Relaxed structures: SnSi4

In SnSi4, one Si atom in 24 (site 2 of 4) was replaced by P, As or Bi. All runs used one cell of 30 atoms, in which the atoms and the lattice relaxed.

SnSi4 (C2/c), relaxed in r2SCAN (our DFT code):
{"group": "C2/c", "cell": {"a": 5.652, "b": 28.49, "c": 3.993, "beta": 134.95}, "sites": [["Si", "4e", 0, 0.0227, 0.25], ["Si", "4e", 0, 0.1803, 0.75], ["Si", "4e", 0, 0.2268, 0.25], ["Si", "4e", 0, 0.3655, 0.75], ["Sn", "4e", 0, 0.4214, 0.25]]}

SnSi4 (C2/c), relaxed in PBEsol (our DFT code):
{"group": "C2/c", "cell": {"a": 5.639, "b": 28.373, "c": 3.984, "beta": 134.94}, "sites": [["Si", "4e", 0, 0.0226, 0.75], ["Si", "4e", 0, 0.1804, 0.25], ["Si", "4e", 0, 0.2269, 0.75], ["Si", "4e", 0, 0.3652, 0.25], ["Sn", "4e", 0, 0.4212, 0.75]]}

SnSi4 (C2/c), relaxed in optPBE-vdW (VASP):
{"group": "C2/c", "cell": {"a": 5.7, "b": 28.768, "c": 4.028, "beta": 134.95}, "sites": [["Si", "4e", 0, 0.0226, 0.25], ["Si", "4e", 0, 0.1805, 0.75], ["Si", "4e", 0, 0.2269, 0.25], ["Si", "4e", 0, 0.3652, 0.75], ["Sn", "4e", 0, 0.4213, 0.25]]}

SnSi4 (C2/c), relaxed in r2SCAN+rVV10 (our DFT code):
{"group": "C2/c", "cell": {"a": 5.639, "b": 28.427, "c": 3.984, "beta": 134.94}, "sites": [["Si", "4e", 0, 0.0226, 0.75], ["Si", "4e", 0, 0.1802, 0.25], ["Si", "4e", 0, 0.2268, 0.75], ["Si", "4e", 0, 0.3655, 0.25], ["Sn", "4e", 0, 0.4214, 0.75]]}

SnSi4 (started in C2/c), relaxed in HSE06 (our DFT code):
{"group": "Imma", "cell": {"a": 3.99, "b": 3.993, "c": 28.462}, "sites": [["Si", "4e", 0, 0.25, 0.3844], ["Si", "4e", 0, 0.25, 0.5697], ["Si", "4e", 0, 0.25, 0.7727], ["Si", "4e", 0, 0.25, 0.9768], ["Sn", "4e", 0, 0.25, 0.1714]]}

P substituting for Si (site 2 of 4) in SnSi4 (C2/c), 1 in 24, relaxed in r2SCAN (our DFT code):
30
Lattice="4.0134 -3.9813 0 4.0205 7.9699 0 -2.0067 1.9907 14.1261" pbc="T T T"
Si 4.027 -3.002 0.648
Si 4.003 1.015 0.648
Si 4.019 4.982 0.654
Sn 2.008 0.997 2.236
Sn 6.014 0.977 2.23
Sn 6.037 5.006 2.23
Si 2.004 -0.996 3.846
Si 2.013 2.99 3.846
P 6.025 2.991 3.831
Si 4.015 -0.994 5.118
Si 4.024 2.985 5.1
Si 4.014 6.98 5.1
Si -0.015 0.999 6.412
Si 4.032 0.996 6.412
Si 4.019 4.982 6.396
Si 2.008 0.997 7.689
Si 2.017 4.971 7.702
Si 6.021 4.993 7.702
Si 2.01 -0.991 9.016
Si 2.007 2.985 9.016
Si 2.012 6.973 9.015
Si 0.002 2.988 10.302
Si 4.014 2.985 10.298
Si 4.024 6.979 10.298
Sn 0.007 0.997 11.898
Sn -0.004 4.979 11.898
Sn 4.019 4.982 11.893
Si 2.008 0.997 13.499
Si 2.004 4.987 13.48
Si 2.02 8.959 13.48

P substituting for Si (site 2 of 4) in SnSi4 (C2/c), 1 in 24, relaxed in PBEsol (our DFT code):
30
Lattice="4.0054 -3.9715 0 4.011 7.9487 0 -2.0027 1.9858 14.073" pbc="T T T"
Si 4.019 -2.996 0.645
Si 3.995 1.013 0.645
Si 4.01 4.969 0.653
Sn 2.004 0.994 2.228
Sn 6.001 0.972 2.225
Sn 6.024 4.993 2.225
Si 1.998 -0.991 3.839
Si 2.01 2.979 3.839
P 6.012 2.983 3.818
Si 4.007 -0.991 5.104
Si 4.022 2.976 5.082
Si 3.997 6.962 5.082
Si -0.018 0.996 6.391
Si 4.026 0.993 6.391
Si 4.01 4.969 6.373
Si 2.004 0.994 7.656
Si 2.013 4.956 7.673
Si 6.006 4.981 7.673
Si 2.007 -0.986 8.979
Si 2.001 2.975 8.979
Si 2.007 6.954 8.977
Si 0.001 2.98 10.259
Si 4.004 2.975 10.253
Si 4.015 6.962 10.253
Sn 4.01 4.969 11.844
Sn 0.008 0.995 11.853
Sn -0.005 4.965 11.853
Si 2.004 0.994 13.449
Si 2 4.974 13.427
Si 2.014 8.934 13.427

P substituting for Si (site 2 of 4) in SnSi4 (C2/c), 1 in 24, relaxed in optPBE-vdW (VASP):
30
Lattice="4.0774 -4.0187 0 4.081 8.041 0 -2.0387 2.0094 14.215" pbc="T T T"
Si 4.092 -3.032 0.659
Si 4.065 1.024 0.659
Si 4.08 5.026 0.666
Sn 2.04 1.006 2.258
Sn 6.108 0.985 2.253
Sn 6.13 5.049 2.253
Si 2.046 -1.004 3.886
Si 2.033 3.016 3.886
P 6.119 3.017 3.874
Si 4.07 3.013 5.126
Si 4.09 7.039 5.126
Si 4.078 -1.004 5.154
Si 4.08 5.026 6.439
Si -0.012 1.004 6.454
Si 4.091 1.007 6.454
Si 2.04 1.006 7.731
Si 2.046 5.021 7.742
Si 6.114 5.031 7.742
Si 2.042 -1.003 9.064
Si 2.037 3.014 9.064
Si 2.041 7.035 9.071
Si 0.001 3.015 10.352
Si 4.073 3.013 10.351
Si 4.087 7.039 10.351
Sn 0.009 1.006 11.969
Sn -0.007 5.024 11.969
Sn 4.08 5.026 11.967
Si 2.04 1.006 13.581
Si 2.033 5.032 13.56
Si 2.049 9.039 13.56

P substituting for Si (site 2 of 4) in SnSi4 (C2/c), 1 in 24, relaxed in r2SCAN+rVV10 (our DFT code):
30
Lattice="4.0034 -3.972 0 4.0116 7.9523 0 -2.0017 1.986 14.0958" pbc="T T T"
Si 4.017 -2.995 0.645
Si 3.994 1.014 0.645
Si 4.01 4.971 0.653
Sn 2.004 0.995 2.23
Sn 6 0.975 2.225
Sn 6.023 4.995 2.225
Si 1.998 -0.993 3.838
Si 2.009 2.983 3.838
P 6.011 2.985 3.821
Si 4.005 -0.991 5.107
Si 4.017 2.978 5.089
Si 4.002 6.964 5.089
Si -0.016 0.996 6.398
Si 4.023 0.994 6.398
Si 4.01 4.971 6.382
Si 2.004 0.995 7.673
Si 2.013 4.96 7.686
Si 6.006 4.983 7.686
Si 2.005 -0.988 8.997
Si 2.002 2.978 8.997
Si 2.008 6.957 8.996
Si 0.002 2.981 10.281
Si 4.004 2.979 10.276
Si 4.015 6.964 10.276
Sn 0.008 0.995 11.873
Sn -0.004 4.967 11.873
Sn 4.01 4.971 11.867
Si 2.004 0.995 13.471
Si 2 4.976 13.451
Si 2.015 8.939 13.451

P substituting for Si (site 2 of 4) in SnSi4 (C2/c), 1 in 24, relaxed in HSE06 (our DFT code):
30
Lattice="3.9934 -3.9644 0 4.0162 7.9518 0 -1.9967 1.9822 14.1661" pbc="T T T"
Si 4.009 -2.987 0.648
Si 3.989 1.016 0.648
Si 4.011 4.973 0.657
Sn 2.002 0.997 2.234
Sn 5.993 0.985 2.227
Sn 6.022 4.996 2.227
Si 1.995 -0.991 3.846
Si 2.01 2.984 3.846
P 6.007 2.991 3.835
Si 3.999 -0.985 5.122
Si 4.014 2.981 5.11
Si 4.007 6.965 5.11
Si -0.012 0.998 6.427
Si 4.016 0.996 6.427
Si 4.011 4.973 6.415
Si 2.002 0.997 7.718
Si 2.016 4.957 7.729
Si 6.005 4.988 7.729
Si 2.002 -0.984 9.047
Si 2.003 2.978 9.047
Si 2.014 6.955 9.043
Si 0.006 2.979 10.339
Si 4.004 2.984 10.333
Si 4.017 6.962 10.333
Sn 0.008 0.993 11.935
Sn 0.003 4.965 11.935
Sn 4.011 4.973 11.933
Si 2.002 0.997 13.54
Si 2.004 4.975 13.524
Si 2.024 8.935 13.524

As substituting for Si (site 2 of 4) in SnSi4 (C2/c), 1 in 24, relaxed in r2SCAN (our DFT code):
30
Lattice="4.0212 -3.9876 0 4.0322 7.9864 0 -2.0106 1.9938 14.1802" pbc="T T T"
Si 4.046 -2.998 0.636
Si 4.001 1.009 0.636
Si 4.029 4.993 0.626
Sn 6.029 0.931 2.184
Sn 2.013 1 2.245
Sn 6.051 5.067 2.184
As 6.04 2.999 3.831
Si 2.025 -0.995 3.855
Si 2.002 2.995 3.855
Si 4.024 -0.994 5.143
Si 3.965 2.995 5.167
Si 4.094 6.991 5.167
Si 0 1.006 6.455
Si 4.027 0.993 6.455
Si 4.029 4.993 6.454
Si 2.013 1 7.744
Si 2.016 4.989 7.743
Si 6.043 4.997 7.743
Si 2.013 -0.998 9.06
Si 2.014 2.997 9.06
Si 2.019 6.987 9.06
Si 0.003 2.993 10.344
Si 4.027 2.998 10.338
Si 4.032 6.988 10.338
Sn 0.005 0.994 11.936
Sn 0 4.993 11.936
Sn 4.029 4.993 11.933
Si 2.013 1 13.533
Si 2.015 4.99 13.521
Si 2.023 8.983 13.521

As substituting for Si (site 2 of 4) in SnSi4 (C2/c), 1 in 24, relaxed in PBEsol (our DFT code):
30
Lattice="4.0121 -3.9764 0 4.0267 7.9676 0 -2.0061 1.9882 14.1272" pbc="T T T"
Si 4.04 -2.99 0.633
Si 3.992 1.009 0.633
Si 4.023 4.982 0.622
Sn 6.017 0.928 2.176
Sn 2.01 0.998 2.239
Sn 6.041 5.059 2.176
Si 2.021 -0.991 3.847
Si 1.998 2.987 3.847
As 6.029 2.993 3.82
Si 4.016 -0.99 5.13
Si 3.962 2.988 5.151
Si 4.084 6.976 5.151
Si -0.001 1.004 6.435
Si 4.021 0.992 6.435
Si 4.023 4.982 6.432
Si 2.01 0.998 7.714
Si 2.014 4.976 7.714
Si 6.032 4.988 7.714
Si 2.009 -0.994 9.023
Si 2.01 2.99 9.023
Si 2.017 6.97 9.023
Si 0.004 2.986 10.301
Si 4.019 2.991 10.293
Si 4.027 6.972 10.293
Sn 0.006 0.992 11.889
Sn 0.001 4.98 11.889
Sn 4.023 4.982 11.885
Si 2.01 0.998 13.483
Si 2.012 4.978 13.468
Si 2.022 8.961 13.468

As substituting for Si (site 2 of 4) in SnSi4 (C2/c), 1 in 24, relaxed in optPBE-vdW (VASP):
30
Lattice="4.0858 -4.0269 0 4.0905 8.0587 0 -2.0429 2.0135 14.2791" pbc="T T T"
Si 4.111 -3.028 0.643
Si 4.063 1.016 0.643
Si 4.089 5.037 0.633
Sn 6.123 0.94 2.207
Sn 6.141 5.108 2.207
Sn 2.044 1.008 2.268
Si 2.07 -1.005 3.895
Si 2.018 3.021 3.895
As 6.132 3.024 3.882
Si 4.087 -1.006 5.184
Si 4.002 3.023 5.202
Si 4.177 7.052 5.202
Si 0.005 1.012 6.504
Si 4.084 1.003 6.504
Si 4.089 5.037 6.505
Si 2.044 1.008 7.796
Si 2.043 5.042 7.792
Si 6.135 5.033 7.792
Si 2.044 -1.011 9.116
Si 2.044 3.027 9.116
Si 2.046 7.051 9.124
Si 0.001 3.021 10.402
Si 4.086 3.026 10.4
Si 4.093 7.048 10.4
Sn 0.006 1.004 12.014
Sn -0.003 5.039 12.014
Sn 4.089 5.037 12.016
Si 2.044 1.008 13.619
Si 2.043 5.035 13.607
Si 2.05 9.066 13.607

As substituting for Si (site 2 of 4) in SnSi4 (C2/c), 1 in 24, relaxed in r2SCAN+rVV10 (our DFT code):
30
Lattice="4.0122 -3.9779 0 4.0249 7.9686 0 -2.0061 1.9889 14.1449" pbc="T T T"
Si 4.038 -2.991 0.635
Si 3.993 1.008 0.635
Si 4.022 4.982 0.625
Sn 6.017 0.93 2.179
Sn 2.009 0.998 2.239
Sn 6.039 5.056 2.179
Si 2.02 -0.993 3.846
Si 1.998 2.988 3.846
As 6.028 2.993 3.821
Si 4.015 -0.991 5.13
Si 3.96 2.988 5.153
Si 4.084 6.976 5.153
Si -0.001 1.004 6.439
Si 4.02 0.992 6.439
Si 4.022 4.982 6.437
Si 2.009 0.998 7.724
Si 2.013 4.977 7.724
Si 6.031 4.987 7.724
Si 2.008 -0.995 9.038
Si 2.01 2.99 9.038
Si 2.016 6.971 9.037
Si 0.003 2.987 10.318
Si 4.018 2.991 10.312
Si 4.025 6.973 10.312
Sn 0.006 0.992 11.906
Sn 0.001 4.981 11.906
Sn 4.022 4.982 11.903
Si 2.009 0.998 13.501
Si 2.011 4.979 13.488
Si 2.02 8.963 13.488

As substituting for Si (site 2 of 4) in SnSi4 (C2/c), 1 in 24, relaxed in HSE06 (our DFT code):
30
Lattice="4.0118 -3.9849 0 4.0153 7.9733 0 -2.0059 1.9924 14.1932" pbc="T T T"
Si 4.035 -2.996 0.636
Si 3.991 1.006 0.636
Si 4.014 4.984 0.626
Sn 6.012 0.929 2.186
Sn 2.007 0.997 2.241
Sn 6.028 5.053 2.186
As 6.02 2.991 3.836
Si 2.022 -0.994 3.85
Si 1.992 2.988 3.85
Si 4.013 -0.995 5.14
Si 3.948 2.988 5.169
Si 4.081 6.979 5.169
Si -0.001 1.006 6.455
Si 4.014 0.989 6.455
Si 4.014 4.984 6.458
Si 2.007 0.997 7.754
Si 2.008 4.979 7.754
Si 6.021 4.989 7.754
Si 2.007 -0.997 9.07
Si 2.007 2.991 9.07
Si 2.009 6.976 9.068
Si 0.001 2.99 10.36
Si 4.013 2.992 10.355
Si 4.016 6.976 10.355
Sn 0.004 0.993 11.95
Sn -0.002 4.986 11.95
Sn 4.014 4.984 11.948
Si 2.007 0.997 13.546
Si 2.006 4.983 13.535
Si 2.011 8.97 13.535

Bi substituting for Si (site 2 of 4) in SnSi4 (C2/c), 1 in 24, relaxed in r2SCAN (our DFT code):
30
Lattice="4.0518 -4.0124 0 4.0603 8.0334 0 -2.0259 2.0062 14.2857" pbc="T T T"
Si 4.102 -2.994 0.605
Si 4.006 0.993 0.605
Si 4.058 5.022 0.551
Sn 2.027 4.809 2.073
Sn 6.09 5.235 2.073
Sn 2.028 1.005 2.267
Bi 6.084 3.016 3.847
Si 2.078 -0.99 3.881
Si 1.978 3 3.881
Si 4.054 -1.001 5.19
Si 3.834 3.018 5.324
Si 4.282 7.026 5.324
Si 0.031 1.027 6.547
Si 4.025 0.983 6.547
Si 4.058 5.022 6.581
Si 2.014 5.035 7.827
Si 6.103 5.009 7.827
Si 2.028 1.005 7.858
Si 2.022 -1.016 9.148
Si 2.034 3.027 9.148
Si 2.032 7.028 9.147
Si 0.002 3.011 10.425
Si 4.064 3.025 10.416
Si 4.053 7.018 10.416
Sn -0.003 0.992 12.006
Sn 0.007 5.031 12.006
Sn 4.058 5.022 12.005
Si 2.028 1.005 13.584
Si 2.041 5.003 13.588
Si 2.023 9.053 13.588

Bi substituting for Si (site 2 of 4) in SnSi4 (C2/c), 1 in 24, relaxed in PBEsol (our DFT code):
30
Lattice="4.043 -4.0012 0 4.0517 8.0112 0 -2.0215 2.0006 14.2289" pbc="T T T"
Si 4.05 5.008 0.543
Si 4.099 -2.987 0.603
Si 3.991 0.99 0.603
Sn 2.022 4.79 2.061
Sn 6.077 5.226 2.061
Sn 2.024 1.002 2.265
Bi 6.071 3.007 3.835
Si 2.075 -0.99 3.871
Si 1.973 2.995 3.871
Si 4.045 -0.998 5.175
Si 3.827 3.009 5.31
Si 4.272 7.007 5.31
Si 0.031 1.027 6.525
Si 4.016 0.978 6.525
Si 4.05 5.008 6.561
Si 2.024 1.002 7.829
Si 2.008 5.02 7.795
Si 6.091 4.996 7.795
Si 2.018 -1.015 9.109
Si 2.029 3.02 9.109
Si 2.028 7.009 9.107
Si 0.002 3.003 10.378
Si 4.055 3.019 10.368
Si 4.044 6.998 10.368
Sn -0.002 0.987 11.955
Sn 0.006 5.019 11.955
Sn 4.05 5.008 11.956
Si 2.024 1.002 13.53
Si 2.036 4.987 13.532
Si 2.02 9.03 13.532

Bi substituting for Si (site 2 of 4) in SnSi4 (C2/c), 1 in 24, relaxed in optPBE-vdW (VASP):
30
Lattice="4.0992 -4.0501 0 4.1005 8.1014 0 -2.0496 2.025 14.4301" pbc="T T T"
Si 4.15 -3.022 0.61
Si 4.049 0.998 0.61
Si 4.1 5.064 0.552
Sn 2.047 4.847 2.094
Sn 6.153 5.28 2.094
Sn 2.05 1.013 2.296
Si 2.106 -1 3.932
Si 1.994 3.025 3.932
Bi 6.15 3.039 3.892
Si 4.099 -1.012 5.249
Si 3.872 3.043 5.385
Si 4.328 7.084 5.385
Si 0.033 1.036 6.618
Si 4.067 0.99 6.618
Si 4.1 5.064 6.655
Si 2.05 1.013 7.938
Si 6.167 5.046 7.907
Si 2.033 5.081 7.907
Si 2.045 -1.027 9.236
Si 2.055 3.053 9.236
Si 2.051 7.089 9.238
Si 0 3.038 10.519
Si 4.107 3.05 10.512
Si 4.093 7.077 10.512
Sn -0.003 1 12.122
Sn 0.004 5.075 12.122
Sn 4.1 5.064 12.122
Si 2.05 1.013 13.717
Si 2.062 5.045 13.721
Si 2.039 9.133 13.721

Bi substituting for Si (site 2 of 4) in SnSi4 (C2/c), 1 in 24, relaxed in r2SCAN+rVV10 (our DFT code):
30
Lattice="4.042 -4.0024 0 4.0514 8.0142 0 -2.021 2.0012 14.2509" pbc="T T T"
Si 4.049 5.01 0.548
Si 4.094 -2.987 0.604
Si 3.995 0.991 0.604
Sn 2.022 4.796 2.067
Sn 6.076 5.224 2.067
Sn 2.023 1.003 2.263
Bi 6.07 3.009 3.834
Si 2.073 -0.988 3.872
Si 1.974 2.994 3.872
Si 4.044 -0.998 5.177
Si 3.828 3.011 5.31
Si 4.27 7.009 5.31
Si 0.031 1.025 6.531
Si 4.016 0.981 6.531
Si 4.049 5.01 6.565
Si 2.023 1.003 7.84
Si 2.009 5.023 7.808
Si 6.089 4.997 7.808
Si 2.018 -1.014 9.127
Si 2.029 3.02 9.127
Si 2.028 7.011 9.125
Si 0.002 3.004 10.4
Si 4.054 3.018 10.391
Si 4.044 7.002 10.391
Sn -0.003 0.989 11.977
Sn 0.008 5.019 11.977
Sn 4.049 5.01 11.976
Si 2.023 1.003 13.552
Si 2.037 4.99 13.556
Si 2.019 9.032 13.556

Bi substituting for Si (site 2 of 4) in SnSi4 (C2/c), 1 in 24, relaxed in HSE06 (our DFT code):
30
Lattice="4.0414 -4.0165 0 4.038 8.0296 0 -2.0207 2.0083 14.2778" pbc="T T T"
Si 4.089 -3 0.605
Si 3.992 0.99 0.605
Si 4.039 5.018 0.554
Sn 2.015 4.812 2.078
Sn 6.063 5.224 2.078
Sn 2.02 1.003 2.262
Bi 6.06 3.01 3.85
Si 2.073 -0.991 3.869
Si 1.966 2.997 3.869
Si 4.041 -1.005 5.179
Si 3.811 3.014 5.322
Si 4.267 7.022 5.322
Si 0.028 1.028 6.532
Si 4.011 0.978 6.532
Si 4.039 5.018 6.571
Si 2.003 5.029 7.827
Si 6.074 5.007 7.827
Si 2.02 1.003 7.851
Si 2.016 -1.017 9.139
Si 2.024 3.024 9.139
Si 2.018 7.026 9.138
Si -0.001 3.012 10.426
Si 4.046 3.021 10.418
Si 4.032 7.015 10.418
Sn -0.004 0.992 12.001
Sn 0.002 5.031 12.001
Sn 4.039 5.018 12.003
Si 2.02 1.003 13.579
Si 2.028 5.003 13.585
Si 2.009 9.05 13.585
